Relaxed structures: HgZn3Se4

Films of HgZn3Se4 with (11-20) faces were cut to different thicknesses. Each has the bulk's composition, and bare surfaces. Indices refer to the conventional cell of the ordered crystal (P3m1). The in-plane lattice was held at the bulk's, and all atoms relaxed.

HgZn3Se4 (P3m1), relaxed in HSE06:
{"group": "P3m1", "cell": {"a": 4.102, "c": 13.543}, "sites": [["Hg", "1a", 0, 0, 0.2555], ["Se", "1a", 0, 0, 0.4501], ["Se", "1a", 0, 0, 0.9323], ["Se", "1c", "2/3", "1/3", 0.1724], ["Se", "1c", "2/3", "1/3", 0.691], ["Zn", "1a", 0, 0, 0.7499], ["Zn", "1c", "2/3", "1/3", 0.5084], ["Zn", "1c", "2/3", "1/3", 0.9904]]}

The (11-20) surface of HgZn3Se4 (P3m1), 4.1 Å film, relaxed in HSE06:
16
Lattice="13.5435 0 0 0 7.105 0 0 0 15.0259" pbc="T T F"
Se 11.296 5.894 6.129
Se 0.984 3.573 6.409
Se 7.629 3.648 6.372
Se 4.315 5.843 6.402
Zn 13.471 5.613 7.105
Hg 10.074 3.839 7.214
Zn 3.229 3.859 7.199
Zn 6.562 5.625 7.217
Zn 3.229 0.306 7.827
Hg 10.074 0.287 7.812
Zn 6.562 2.072 7.809
Zn 13.471 2.061 7.921
Se 0.984 0.02 8.617
Se 4.315 2.29 8.624
Se 7.629 0.096 8.654
Se 11.296 2.341 8.897

The (11-20) surface of HgZn3Se4 (P3m1), 4.1 Å film, relaxed in PBEsol:
16
Lattice="13.429 0 0 0 7.0174 0 0 0 15.0259" pbc="T T F"
Se 11.218 5.801 6.114
Se 0.98 3.533 6.401
Se 7.558 3.629 6.368
Se 4.277 5.759 6.396
Zn 13.36 5.551 7.119
Zn 3.197 3.8 7.215
Hg 9.985 3.776 7.244
Zn 6.497 5.577 7.237
Zn 3.197 0.292 7.811
Hg 9.985 0.267 7.782
Zn 6.497 2.068 7.789
Zn 13.36 2.043 7.907
Se 0.98 0.024 8.625
Se 4.277 2.25 8.63
Se 7.558 0.121 8.658
Se 11.218 2.292 8.912

The (11-20) surface of HgZn3Se4 (P3m1), 4.1 Å film, relaxed in r2SCAN:
16
Lattice="13.5303 0 0 0 7.0575 0 0 0 15.0259" pbc="T T F"
Se 11.31 5.845 6.107
Se 0.988 3.546 6.417
Se 7.613 3.643 6.377
Se 4.31 5.8 6.412
Zn 13.459 5.577 7.104
Zn 3.219 3.83 7.206
Hg 10.061 3.799 7.24
Zn 6.544 5.601 7.23
Zn 3.219 0.302 7.82
Hg 10.061 0.27 7.786
Zn 6.544 2.072 7.796
Zn 13.459 2.048 7.922
Se 0.988 0.017 8.609
Se 7.613 0.114 8.649
Se 4.31 2.271 8.614
Se 11.31 2.316 8.919

The (11-20) surface of HgZn3Se4 (P3m1), 6.1 Å film, relaxed in HSE06:
24
Lattice="13.5435 0 0 0 7.105 0 0 0 17.0518" pbc="T T F"
Se 11.271 6.135 6.161
Se 0.946 3.429 6.4
Se 7.47 3.41 6.383
Se 4.225 5.984 6.413
Hg 9.92 4.031 6.709
Zn 3.222 3.883 6.941
Zn 13.479 5.536 6.88
Zn 6.501 5.53 6.962
Se 4.283 2.327 8.526
Zn 6.834 2.338 8.526
Zn 0.183 2.422 8.526
Se 11.221 2.515 8.526
Zn 3.472 7.022 8.526
Se 7.639 7.038 8.526
Se 0.937 7.075 8.526
Hg 10.504 7.068 8.526
Zn 3.222 3.883 10.111
Zn 6.501 5.53 10.09
Zn 13.479 5.536 10.172
Hg 9.92 4.031 10.343
Se 4.225 5.984 10.639
Se 0.946 3.429 10.651
Se 7.47 3.41 10.668
Se 11.271 6.135 10.891

The (11-20) surface of HgZn3Se4 (P3m1), 6.1 Å film, relaxed in PBEsol:
24
Lattice="13.429 0 0 0 7.0174 0 0 0 17.0518" pbc="T T F"
Se 11.19 6.068 6.163
Se 0.943 3.388 6.415
Se 7.4 3.365 6.398
Se 4.192 5.919 6.427
Hg 9.843 3.979 6.766
Zn 13.36 5.467 6.928
Zn 3.189 3.85 6.996
Zn 6.437 5.45 7.016
Se 4.253 2.28 8.526
Zn 6.767 2.339 8.526
Zn 0.188 2.415 8.526
Se 11.143 2.446 8.526
Zn 3.437 6.919 8.526
Hg 10.377 6.923 8.526
Se 0.939 7.012 8.526
Se 7.577 6.975 8.526
Zn 6.437 5.45 10.036
Zn 3.189 3.85 10.056
Zn 13.36 5.467 10.124
Hg 9.843 3.979 10.286
Se 0.943 3.388 10.636
Se 4.192 5.919 10.625
Se 7.4 3.365 10.654
Se 11.19 6.068 10.889

The (11-20) surface of HgZn3Se4 (P3m1), 6.1 Å film, relaxed in r2SCAN:
24
Lattice="13.5303 0 0 0 7.0575 0 0 0 17.0518" pbc="T T F"
Se 11.291 6.107 6.146
Se 0.956 3.403 6.412
Se 7.444 3.383 6.395
Se 4.22 5.939 6.426
Hg 9.891 4.03 6.718
Zn 13.469 5.49 6.902
Zn 3.214 3.858 6.972
Zn 6.477 5.483 6.997
Se 4.28 2.297 8.526
Zn 6.818 2.317 8.526
Zn 0.18 2.412 8.526
Se 11.228 2.513 8.526
Se 0.939 7.033 8.526
Zn 3.457 6.967 8.526
Se 7.633 6.99 8.526
Hg 10.523 7.006 8.526
Zn 3.214 3.858 10.079
Zn 6.477 5.483 10.054
Zn 13.469 5.49 10.15
Hg 9.891 4.03 10.333
Se 0.956 3.403 10.64
Se 4.22 5.939 10.626
Se 7.444 3.383 10.657
Se 11.291 6.107 10.906

The (11-20) surface of HgZn3Se4 (P3m1), 8.1 Å film, relaxed in HSE06:
32
Lattice="13.5435 0 0 0 7.105 0 0 0 19.0778" pbc="T T F"
Se 11.283 6.058 6.039
Se 0.944 3.469 6.402
Se 7.455 3.464 6.373
Se 4.209 5.96 6.401
Hg 9.918 4.01 6.771
Zn 13.443 5.547 6.954
Zn 3.192 3.9 7.057
Zn 6.458 5.535 7.055
Hg 10.312 7.085 8.251
Zn 0.146 2.381 8.43
Zn 3.435 7.066 8.429
Zn 6.792 2.354 8.45
Se 11.201 2.458 8.514
Se 0.927 7.09 8.545
Se 7.592 7.078 8.547
Se 4.268 2.332 8.575
Se 0.927 3.538 10.533
Se 7.592 3.525 10.531
Se 4.268 5.884 10.502
Zn 3.435 3.513 10.649
Zn 0.146 5.934 10.648
Zn 6.792 5.907 10.627
Se 11.201 6.011 10.564
Hg 10.312 3.533 10.827
Zn 3.192 0.348 12.02
Zn 6.458 1.982 12.022
Zn 13.443 1.994 12.124
Hg 9.918 0.457 12.307
Se 4.209 2.407 12.676
Se 0.944 7.022 12.676
Se 7.455 7.016 12.704
Se 11.283 2.506 13.039

The (11-20) surface of HgZn3Se4 (P3m1), 8.1 Å film, relaxed in PBEsol:
32
Lattice="13.429 0 0 0 7.0174 0 0 0 19.0778" pbc="T T F"
Se 11.212 5.992 6.039
Se 0.939 3.421 6.436
Se 7.386 3.423 6.41
Se 4.166 5.893 6.431
Hg 9.838 3.978 6.837
Zn 13.328 5.475 6.999
Zn 3.157 3.863 7.119
Zn 6.385 5.458 7.114
Hg 10.215 6.954 8.257
Zn 6.731 2.345 8.476
Zn 0.149 2.366 8.458
Se 11.118 2.406 8.529
Zn 3.404 6.965 8.455
Se 4.238 2.29 8.588
Se 0.926 7.016 8.555
Se 7.525 7.006 8.555
Se 0.926 3.508 10.523
Se 7.525 3.497 10.523
Se 4.238 5.799 10.49
Se 11.118 5.915 10.548
Zn 3.404 3.457 10.623
Zn 0.149 5.875 10.62
Zn 6.731 5.853 10.601
Hg 10.215 3.446 10.821
Zn 3.157 0.355 11.959
Zn 6.385 1.95 11.964
Zn 13.328 1.967 12.079
Hg 9.838 0.47 12.241
Se 4.166 2.384 12.647
Se 0.939 6.929 12.642
Se 7.386 6.931 12.668
Se 11.212 2.483 13.038

The (11-20) surface of HgZn3Se4 (P3m1), 8.1 Å film, relaxed in r2SCAN:
32
Lattice="13.5303 0 0 0 7.0575 0 0 0 19.0778" pbc="T T F"
Se 11.308 6.031 6.024
Se 0.953 3.441 6.426
Se 7.428 3.436 6.397
Se 4.201 5.918 6.424
Hg 9.889 4.017 6.777
Zn 13.436 5.503 6.975
Zn 3.185 3.876 7.09
Zn 6.432 5.49 7.089
Hg 10.313 7.018 8.253
Zn 0.146 2.369 8.445
Zn 3.425 7.011 8.444
Zn 6.778 2.338 8.47
Se 11.207 2.449 8.505
Se 0.931 7.045 8.547
Se 7.58 7.03 8.548
Se 4.266 2.307 8.58
Se 0.931 3.517 10.531
Se 7.58 3.501 10.53
Se 4.266 5.836 10.498
Zn 3.425 3.482 10.634
Zn 0.146 5.898 10.633
Zn 6.778 5.867 10.608
Se 11.207 5.977 10.572
Hg 10.313 3.489 10.825
Zn 3.185 0.348 11.988
Zn 6.432 1.961 11.988
Zn 13.436 1.974 12.103
Hg 9.889 0.488 12.301
Se 4.201 2.389 12.654
Se 0.953 6.97 12.652
Se 7.428 6.965 12.681
Se 11.308 2.502 13.053

The (11-20) surface of HgZn3Se4 (P3m1), 10.1 Å film, relaxed in HSE06:
40
Lattice="13.5435 0 0 0 7.105 0 0 0 21.1037" pbc="T T F"
Se 11.282 6.1 6.027
Se 7.414 3.448 6.387
Se 0.933 3.459 6.41
Se 4.185 5.978 6.432
Hg 9.859 4.08 6.643
Zn 13.434 5.539 6.933
Zn 3.178 3.905 7.04
Zn 6.433 5.532 7.049
Se 11.205 2.459 8.335
Hg 10.317 7.081 8.289
Se 4.257 2.321 8.542
Zn 6.769 2.348 8.494
Zn 0.146 2.388 8.466
Se 0.918 7.096 8.522
Zn 3.421 7.057 8.489
Se 7.588 7.082 8.52
Se 0.938 3.53 10.552
Zn 3.439 3.525 10.552
Se 7.54 3.519 10.552
Hg 10.224 3.465 10.552
Zn 0.127 5.906 10.552
Se 4.258 5.9 10.552
Zn 6.774 5.908 10.552
Se 11.195 5.968 10.552
Se 4.257 2.321 12.562
Zn 6.769 2.348 12.61
Zn 0.146 2.388 12.638
Se 0.918 7.096 12.582
Zn 3.421 7.057 12.614
Se 7.588 7.082 12.584
Se 11.205 2.459 12.769
Hg 10.317 7.081 12.814
Zn 3.178 3.905 14.064
Zn 6.433 5.532 14.055
Zn 13.434 5.539 14.171
Hg 9.859 4.08 14.461
Se 7.414 3.448 14.717
Se 0.933 3.459 14.693
Se 4.185 5.978 14.671
Se 11.282 6.1 15.076

The (11-20) surface of HgZn3Se4 (P3m1), 10.1 Å film, relaxed in PBEsol:
40
Lattice="13.429 0 0 0 7.0174 0 0 0 21.1037" pbc="T T F"
Se 11.211 6.037 6.044
Se 7.345 3.405 6.433
Se 0.929 3.413 6.453
Se 4.145 5.911 6.473
Hg 9.78 4.046 6.722
Zn 13.318 5.468 6.997
Zn 3.144 3.869 7.116
Zn 6.364 5.454 7.124
Hg 10.211 6.959 8.302
Se 11.125 2.409 8.352
Zn 6.703 2.335 8.522
Zn 0.149 2.371 8.496
Zn 3.387 6.959 8.519
Se 7.518 7.008 8.549
Se 0.916 0.003 8.552
Se 4.223 2.28 8.571
Hg 10.136 3.404 10.552
Se 0.938 3.492 10.552
Zn 3.411 3.481 10.552
Se 7.475 3.482 10.552
Zn 0.131 5.835 10.552
Se 4.224 5.824 10.552
Zn 6.712 5.836 10.552
Se 11.112 5.887 10.552
Se 4.223 2.28 12.533
Se 0.916 0.003 12.552
Zn 6.703 2.335 12.582
Zn 0.149 2.371 12.607
Zn 3.387 6.959 12.585
Se 7.518 7.008 12.554
Se 11.125 2.409 12.752
Hg 10.211 6.959 12.802
Zn 3.144 3.869 13.988
Zn 6.364 5.454 13.98
Zn 13.318 5.468 14.107
Hg 9.78 4.046 14.382
Se 4.145 5.911 14.631
Se 0.929 3.413 14.651
Se 7.345 3.405 14.671
Se 11.211 6.037 15.06

The (11-20) surface of HgZn3Se4 (P3m1), 10.1 Å film, relaxed in r2SCAN:
40
Lattice="13.5303 0 0 0 7.0575 0 0 0 21.1037" pbc="T T F"
Se 11.314 6.08 6.02
Se 0.946 3.429 6.437
Se 7.385 3.42 6.417
Se 4.177 5.936 6.461
Hg 9.813 4.119 6.638
Zn 13.429 5.49 6.966
Zn 3.172 3.881 7.083
Zn 6.407 5.487 7.097
Se 11.212 2.464 8.311
Hg 10.325 7.033 8.302
Zn 6.752 2.326 8.517
Zn 0.144 2.372 8.483
Se 0.921 7.048 8.537
Zn 3.409 7.002 8.508
Se 7.578 7.033 8.533
Se 4.253 2.295 8.558
Hg 10.213 3.382 10.552
Se 0.944 3.503 10.552
Zn 3.432 3.496 10.552
Se 7.525 3.494 10.552
Zn 0.127 5.863 10.552
Se 4.254 5.854 10.552
Zn 6.761 5.868 10.552
Se 11.199 5.91 10.552
Se 4.253 2.295 12.546
Zn 6.752 2.326 12.586
Zn 0.144 2.372 12.621
Se 0.921 7.048 12.567
Zn 3.409 7.002 12.596
Se 7.578 7.033 12.571
Se 11.212 2.464 12.793
Hg 10.325 7.033 12.802
Zn 3.172 3.881 14.021
Zn 6.407 5.487 14.007
Zn 13.429 5.49 14.138
Hg 9.813 4.119 14.466
Se 4.177 5.936 14.643
Se 0.946 3.429 14.666
Se 7.385 3.42 14.687
Se 11.314 6.08 15.083
